Relaxed structures: InGaAs2

Films of InGaAs2 with (11-20) faces were cut to different thicknesses. Each has the bulk's composition, and bare surfaces. Indices refer to the conventional cell of the ordered crystal (R3m). On the cubic axes of the simpler crystal in which Ga and In aren't told apart, (11-20) is of the type {110}. The in-plane lattice was held at the bulk's, and all atoms relaxed.

The (11-20) surface of InGaAs2 (R3m), 4.2 Å film, relaxed in PBEsol (VASP):
8
Lattice="7.2196 -0.0001 0 -2.3914 6.7881 0 0 0 15.0798" pbc="T T F"
As 1.494 6.726 6.137
As -1.104 3.201 6.35
Ga 5.822 0.935 7.227
In 1.041 4.411 7.266
In 2.237 1.017 7.814
Ga 4.626 4.33 7.853
As -2.299 6.595 8.73
As 2.69 3.332 8.942

The (11-20) surface of InGaAs2 (R3m), 8.3 Å film, relaxed in PBEsol (VASP):
16
Lattice="7.2196 -0.0001 0 -2.3914 6.7881 0 0 0 19.2395" pbc="T T F"
As 3.718 0.084 6.082
As 5.899 3.335 6.401
In 1.002 4.433 6.961
Ga 5.761 0.977 7.058
In 2.525 0.771 8.349
Ga 4.949 4.142 8.529
As 4.87 6.652 8.628
As 2.614 3.363 8.689
As 6.066 3.258 10.611
As 1.419 6.758 10.551
Ga 6.145 0.748 10.711
In 1.329 4.165 10.891
Ga 4.565 4.371 12.181
In 2.198 1.039 12.278
As 4.703 6.729 12.838
As 2.522 3.478 13.157
